Relaxed structures: RuTa

In RuTa, every Ta atom was replaced by Si, Ti, Nb or Ir. Each began in the structure of RuTa, and the atoms and the lattice relaxed within its symmetry.

RuTa (Pm-3m), unstable to distortion according to a learned potential, relaxed in TPSS (VASP):
{"group": "Pm-3m", "cell": {"a": 3.158}, "sites": [["Ru", "1b", 0.5, 0.5, 0.5], ["Ta", "1a", 0, 0, 0]]}

RuNb (Pm-3m), unstable to distortion according to a learned potential, relaxed in PBE (ABINIT):
{"group": "Pm-3m", "cell": {"a": 3.175}, "sites": [["Nb", "1a", 0, 0, 0], ["Ru", "1b", 0.5, 0.5, 0.5]]}

RuIr (Pm-3m), spin-polarized, unstable to distortion according to a learned potential, relaxed in LDA (VASP) (doubtful):
{"group": "Pm-3m", "cell": {"a": 3.037}, "sites": [["Ir", "1a", 0, 0, 0], ["Ru", "1b", 0.5, 0.5, 0.5]]}

RuIr (Pm-3m), spin-polarized, unstable to distortion according to a learned potential, relaxed in TPSS (VASP):
{"group": "Pm-3m", "cell": {"a": 3.08}, "sites": [["Ir", "1a", 0, 0, 0], ["Ru", "1b", 0.5, 0.5, 0.5]]}

RuIr (Pm-3m), held on the lattice of RuTa, spin-polarized, relaxed in PBE (ABINIT):
{"group": "Pm-3m", "cell": {"a": 3.174}, "sites": [["Ir", "1a", 0, 0, 0], ["Ru", "1b", 0.5, 0.5, 0.5]]}

RuIr (Pm-3m), held on the lattice of RuTa, spin-polarized, relaxed in LDA (VASP) (doubtful):
{"group": "Pm-3m", "cell": {"a": 3.123}, "sites": [["Ir", "1a", 0, 0, 0], ["Ru", "1b", 0.5, 0.5, 0.5]]}
